Relaxed structures: HfTi2In

One point defect at a time was put into HfTi2In: Hf-on-In antisite; O interstitial. The perfect cell has 32 atoms. Its lattice was held, and the atoms relaxed.

A neutral Hf-on-In antisite in HfTi2In (P4/mmm), 32-atom cell, relaxed in r2SCAN:
{"group": "I4/mmm", "cell": {"a": 8.533, "c": 16.827}, "sites": [["Hf", "2a", 0, 0, 0], ["Hf", "8f", 0.25, 0.25, 0.25], ["Hf", "8h", 0.2483, 0.2483, 0], ["In", "2b", 0, 0, 0.5], ["In", "4c", 0, 0.5, 0], ["In", "4d", 0, 0.5, 0.25], ["In", "4e", 0, 0, 0.2491], ["Ti", "16n", 0, 0.2496, 0.3743], ["Ti", "16n", 0, 0.2502, 0.1242]]}

A neutral Hf-on-In antisite in HfTi2In (P4/mmm), 32-atom cell, relaxed in PBEsol:
{"group": "I4/mmm", "cell": {"a": 8.462, "c": 16.579}, "sites": [["Hf", "2b", 0, 0, 0.5], ["Hf", "8f", 0.25, 0.25, 0.25], ["Hf", "8h", 0.2485, 0.2485, 0.5], ["In", "2a", 0, 0, 0], ["In", "4c", 0, 0.5, 0], ["In", "4d", 0, 0.5, 0.25], ["In", "4e", 0, 0, 0.2506], ["Ti", "16n", 0, 0.2499, 0.1255], ["Ti", "16n", 0, 0.2506, 0.3756]]}

A neutral O interstitial in HfTi2In (P4/mmm), 32-atom cell, relaxed in r2SCAN:
{"group": "I4/mmm", "cell": {"a": 8.533, "c": 16.827}, "sites": [["Hf", "4e", 0, 0, 0.1319], ["Hf", "4e", 0, 0, 0.3693], ["Hf", "8g", 0, 0.5, 0.122], ["In", "16m", 0.25, 0.25, 0.1247], ["O", "2a", 0, 0, 0], ["Ti", "8i", 0, 0.2551, 0], ["Ti", "8j", 0, 0.2483, 0.5], ["Ti", "16n", 0, 0.2522, 0.2498]]}

A neutral O interstitial in HfTi2In (P4/mmm), 32-atom cell, relaxed in PBEsol:
{"group": "I4/mmm", "cell": {"a": 8.462, "c": 16.579}, "sites": [["Hf", "4e", 0, 0, 0.1329], ["Hf", "4e", 0, 0, 0.3691], ["Hf", "8g", 0, 0.5, 0.1218], ["In", "16m", 0.2498, 0.2498, 0.1247], ["O", "2a", 0, 0, 0], ["Ti", "8i", 0, 0.2531, 0], ["Ti", "8j", 0, 0.247, 0.5], ["Ti", "16n", 0, 0.2533, 0.2501]]}
